Relaxed structures: ScRhCoSi2

The Co and Rh atoms of ScRhCoSi2 were arranged in different patterns on the sites that they share. All patterns used one cell of 15 atoms with 6 of these sites, and the atoms and the lattice relaxed.

ScRhCoSi2 (F222), relaxed in PBEsol (VASP) (doubtful: it relaxed to a cell whose proportions differ from the given one's by over 8%):
{"group": "F222", "cell": {"a": 5.428, "b": 9.648, "c": 16.33}, "sites": [["Co", "4c", 0.25, 0.25, 0.25], ["Co", "8h", 0.25, 0.25, 0.0834], ["Rh", "4d", 0.25, 0.25, 0.75], ["Rh", "8h", 0.25, 0.25, 0.5829], ["Sc", "4a", 0, 0, 0], ["Sc", "8g", 0, 0, 0.3333], ["Si", "8f", 0, 0.1207, 0.5], ["Si", "16k", 0.0163, 0.1215, 0.1666]]}
